Computed properties of Th2SiGeO8 (I-4m2)

Th2SiGeO8 was derived from ThGeO4 (I41/amd) by replacing 50% of the Ge by Si in an ordered pattern.

The geometry is from r2SCAN (our DFT code, 500 eV cutoff) under symmetry constraints. Single-point runs followed with the hybrid HSEsol (VASP). Values from PBEsol (our DFT code) follow a separate relaxation.

Computing times, on virtual CPUs of a shared Intel Xeon (Granite Rapids) server
Method | k-points | One run
r2SCAN (our DFT code) | 5×5×5 | 98 s on 1 CPU
r2SCAN (VASP) | 5×5×5 | not given
PBEsol (our DFT code) | 5×5×5 | 59 s on 1 CPU
revTPSS (VASP) | 5×5×5 | not given
HSEsol (VASP) | 3×3×3 | not given
One run is the wall time to compute the 12-atom cell from scratch, at fixed geometry with those k-points, plus any analysis of its bands, orbitals and charges, which differs between methods.

Spin-orbit coupling is left out of the properties listed below, though the crystal holds Th.

{"space_group": "I-4m2 (No. 119)", "abc_angstrom": [7.21, 7.21, 6.437], "angles": [90, 90, 90], "sites": [["O", "8i", 0.1826, 0, 0.1788], ["O", "8i", 0, 0.3247, 0.4133], ["Si", "2c", 0, 0.5, 0.25], ["Ge", "2a", 0, 0, 0], ["Th", "2b", 0, 0, 0.5], ["Th", "2d", 0.5, 0, 0.25]]}

Th has 8 O at 2.33 to 2.51 Å; Si has 4 O at 1.64 Å; Ge has 4 O at 1.75 Å.

Property | Method and value
Band gap (eV) | r2SCAN gives 5.12, HSEsol gives 6.23, PBEsol gives 4.37
Formation energy (eV/atom) | r2SCAN gives −3.319, PBEsol gives −3.124
Volume per atom (Å³) | r2SCAN gives 13.94, PBEsol gives 13.81
Mean static permittivity | PBEsol gives 13.9
Bulk modulus (GPa) | r2SCAN gives 172, PBEsol gives 170
Harmonic-mean electron mass (m_e) | r2SCAN gives 0.743, PBEsol gives 0.672

In r2SCAN the gap is indirect; the valence edge is mainly O p.

At 0 K, PBEsol finds no imaginary vibration at the zone centre. Its r2SCAN energy of mixing from ThGeO4 and ThSiO4 in the I41/amd structure is +5 meV/atom.